Relaxed structures: Pb

Hydrostatic pressure was applied to Pb. The atoms and the lattice relaxed at each pressure.

Pb (Fm-3m), relaxed in r2SCAN+rVV10 (VASP):
{"group": "Fm-3m", "cell": {"a": 4.954}, "sites": [["Pb", "4a", 0, 0, 0]]}

Pb (Fm-3m), relaxed in AM05 (SIESTA):
{"group": "Fm-3m", "cell": {"a": 4.989}, "sites": [["Pb", "4a", 0, 0, 0]]}

Pb (Fm-3m), at 1 GPa, relaxed in PBE (GPAW):
{"group": "Fm-3m", "cell": {"a": 4.991}, "sites": [["Pb", "4a", 0, 0, 0]]}

Pb (Fm-3m), at 1 GPa, relaxed in r2SCAN+rVV10 (VASP):
{"group": "Fm-3m", "cell": {"a": 4.922}, "sites": [["Pb", "4a", 0, 0, 0]]}

Pb (Fm-3m), at 1 GPa, relaxed in AM05 (SIESTA):
{"group": "Fm-3m", "cell": {"a": 4.953}, "sites": [["Pb", "4a", 0, 0, 0]]}

Pb (Fm-3m), at 2 GPa, relaxed in PBE (GPAW):
{"group": "Fm-3m", "cell": {"a": 4.956}, "sites": [["Pb", "4a", 0, 0, 0]]}

Pb (Fm-3m), at 2 GPa, relaxed in r2SCAN+rVV10 (VASP):
{"group": "Fm-3m", "cell": {"a": 4.892}, "sites": [["Pb", "4a", 0, 0, 0]]}

Pb (Fm-3m), at 2 GPa, relaxed in AM05 (SIESTA):
{"group": "Fm-3m", "cell": {"a": 4.918}, "sites": [["Pb", "4a", 0, 0, 0]]}

Pb (Fm-3m), at 4 GPa, relaxed in PBEsol (VASP):
{"group": "Fm-3m", "cell": {"a": 4.821}, "sites": [["Pb", "4a", 0, 0, 0]]}

Pb (Fm-3m), at 4 GPa, relaxed in PBE (GPAW):
{"group": "Fm-3m", "cell": {"a": 4.895}, "sites": [["Pb", "4a", 0, 0, 0]]}

Pb (Fm-3m), at 4 GPa, relaxed in r2SCAN+rVV10 (VASP):
{"group": "Fm-3m", "cell": {"a": 4.841}, "sites": [["Pb", "4a", 0, 0, 0]]}

Pb (Fm-3m), at 4 GPa, relaxed in AM05 (SIESTA):
{"group": "Fm-3m", "cell": {"a": 4.859}, "sites": [["Pb", "4a", 0, 0, 0]]}
